Relaxed structures: Hf2Se3

Films of Hf2Se3 were cut with (010), (100) or (110) faces. Each has the bulk's composition, and bare surfaces. The in-plane lattice was held at the bulk's, and all atoms relaxed.

The (010) surface of Hf2Se3 (P21/m), 11.0 Å film, relaxed in r2SCAN:
30
Lattice="9.4431 -0.0624 0 -1.5481 6.5405 0 0 0 22.128" pbc="T T F"
Se 9.077 1.08 5.944
Se 5.195 3.448 5.97
Se 3.205 0.303 6.178
Hf 6.497 5.531 6.838
Hf 3.333 5.047 6.919
Hf 1.239 0.836 8.003
Hf 4.253 1.906 8.095
Se -1.076 4.815 8.349
Se 2.068 3.399 8.368
Se 6.284 -0.009 8.485
Se 3.154 0.209 9.99
Se -0.369 1.614 10.025
Se 5.698 3.088 10.079
Hf 3.586 4.687 10.176
Hf 6.633 5.614 10.187
Hf 1.262 0.864 11.941
Hf 4.309 1.791 11.952
Se 2.197 3.39 12.049
Se 8.264 4.864 12.103
Se 4.741 6.269 12.138
Se 1.611 6.487 13.643
Se 8.971 1.663 13.779
Se 5.827 3.079 13.76
Hf 3.642 4.572 14.033
Hf 6.656 5.642 14.125
Hf 4.561 1.431 15.209
Hf 1.398 0.947 15.29
Se 4.69 6.176 15.95
Se 2.7 3.03 16.158
Se -1.182 5.398 16.184

The (010) surface of Hf2Se3 (P21/m), 11.0 Å film, relaxed in PBEsol:
30
Lattice="9.4918 0 0 -1.5141 6.3546 0 0 0 22.128" pbc="T T F"
Se 5.084 3.397 6.033
Se 9.095 0.922 6.062
Se 3.181 0.385 6.285
Hf 3.306 4.958 7.097
Hf 6.596 5.24 7.073
Hf 1.203 0.724 8.12
Hf 4.284 1.891 8.277
Se 2.045 3.28 8.494
Se -0.934 4.562 8.509
Se 6.325 0.05 8.571
Se 3.14 0.163 10.034
Se 9.08 1.653 10.033
Se 5.829 3.073 10.094
Hf 6.761 5.563 10.226
Hf 3.638 4.556 10.261
Hf 1.217 0.791 11.902
Hf 4.34 1.799 11.867
Se 2.149 3.282 12.034
Se -1.103 4.701 12.095
Se 4.837 6.191 12.094
Se 8.912 1.793 13.619
Se 5.932 3.074 13.634
Se 1.652 6.305 13.557
Hf 3.694 4.463 13.851
Hf 6.775 5.631 14.008
Hf 4.671 1.396 15.031
Hf 1.382 1.114 15.055
Se 4.797 5.969 15.843
Se 2.894 2.958 16.095
Se -1.118 5.433 16.066

The (100) surface of Hf2Se3 (P21/m), 12.7 Å film, relaxed in r2SCAN:
20
Lattice="3.765 0 0 0 9.4431 0 0 0 25.4309" pbc="T T F"
Se 0.941 3.362 6.451
Se 0.941 9.133 6.938
Hf 2.824 1.388 7.17
Hf 2.824 4.284 8.224
Se 0.941 5.859 9.246
Se 2.824 2.064 9.654
Hf 0.941 3.625 10.793
Se 2.824 8.386 11.118
Hf 0.941 6.668 11.773
Se 2.824 4.732 12.489
Se 0.941 1.698 12.942
Hf 2.824 9.205 13.658
Se 0.941 7.488 14.313
Hf 2.824 2.805 14.638
Se 0.941 4.367 15.777
Se 2.824 0.571 16.185
Hf 0.941 2.147 17.207
Hf 0.941 5.042 18.261
Se 2.824 6.74 18.493
Se 2.824 3.069 18.98

The (100) surface of Hf2Se3 (P21/m), 12.7 Å film, relaxed in PBEsol:
20
Lattice="3.6511 0 0 0 9.4918 0 0 0 25.4309" pbc="T T F"
Se 0.913 3.305 6.532
Se 0.913 9.098 7.047
Hf 2.738 1.341 7.261
Hf 2.738 4.248 8.309
Se 0.913 5.846 9.351
Se 2.738 2.039 9.722
Hf 0.913 3.628 10.881
Se 2.738 8.458 11.066
Hf 0.913 6.747 11.853
Se 2.738 4.804 12.545
Se 0.913 1.659 12.886
Hf 2.738 9.209 13.578
Se 0.913 7.497 14.365
Hf 2.738 2.836 14.55
Se 0.913 4.425 15.709
Se 2.738 0.617 16.08
Hf 0.913 2.215 17.122
Hf 0.913 5.123 18.17
Se 2.738 6.857 18.384
Se 2.738 3.159 18.899

The (110) surface of Hf2Se3 (P21/m), 12.7 Å film, relaxed in r2SCAN:
40
Lattice="9.4431 -0.0541 0 -1.5481 7.5467 0 0 0 25.4787" pbc="T T F"
Se 5.412 3.914 6.867
Hf 3.8 5.739 6.907
Se 6.252 0.474 7.19
Hf 1.246 1.468 7.295
Se -1.265 6.77 7.426
Se -0.626 3.066 7.817
Se 2.059 5.312 8.707
Se 3.294 1.636 8.755
Hf 8.256 0.646 9.003
Hf 4.436 4.109 9.321
Hf 3.68 7.352 9.639
Hf 1.218 2.985 9.88
Se 6.317 2.19 10.405
Se 5.831 6.013 10.481
Se -0.536 4.655 11.097
Se 0.333 0.926 11.195
Se 3.236 3.47 11.774
Se 2.114 7.11 11.795
Hf 8.181 2.519 12.459
Hf 4.313 5.893 12.691
Hf 5.088 1.537 12.788
Hf 1.221 4.911 13.02
Se 7.288 0.32 13.684
Se 6.166 3.96 13.705
Se -0.374 6.558 14.284
Se 0.495 2.829 14.382
Se 3.57 1.417 14.998
Se 3.085 5.24 15.074
Hf 8.183 4.445 15.599
Hf 5.721 0.078 15.84
Hf 4.966 3.322 16.158
Hf 1.145 6.784 16.476
Se 6.108 5.794 16.724
Se 7.343 2.118 16.772
Se 0.584 4.419 17.662
Se 1.224 0.714 18.052
Hf 8.155 5.962 18.184
Se 3.149 6.956 18.289
Hf 5.602 1.691 18.572
Se 3.989 3.516 18.612

The (110) surface of Hf2Se3 (P21/m), 12.7 Å film, relaxed in PBEsol:
40
Lattice="9.4918 0 0 -1.5141 7.3288 0 0 0 25.4787" pbc="T T F"
Se 5.49 3.857 7.026
Hf 3.835 5.635 6.996
Se 6.311 0.553 7.309
Hf 1.232 1.483 7.369
Se -1.258 6.577 7.481
Se -0.628 3.063 7.933
Se 3.273 1.585 8.819
Se 2.086 5.217 8.777
Hf 8.33 0.714 9.103
Hf 4.431 4.016 9.445
Hf 3.742 7.186 9.721
Hf 1.224 2.957 9.987
Se 6.378 2.214 10.444
Se 5.916 5.881 10.525
Se -0.549 4.615 11.109
Se 0.378 0.844 11.245
Se 3.231 3.348 11.823
Se 2.155 6.943 11.823
Hf 8.274 2.521 12.446
Hf 4.355 5.716 12.663
Hf 5.137 1.561 12.815
Hf 1.218 4.756 13.032
Se 7.337 0.333 13.656
Se 6.261 3.929 13.656
Se -0.378 6.433 14.234
Se 0.549 2.662 14.37
Se 3.576 1.395 14.954
Se 3.114 5.063 15.035
Hf 8.268 4.319 15.491
Hf 5.75 0.09 15.757
Hf 5.061 3.26 16.034
Hf 1.162 6.563 16.376
Se 7.406 2.059 16.702
Se 6.219 5.691 16.659
Se 0.628 4.213 17.546
Se 1.258 0.7 17.998
Hf 8.26 5.794 18.11
Se 3.181 6.724 18.17
Hf 5.657 1.641 18.483
Se 4.002 3.42 18.452
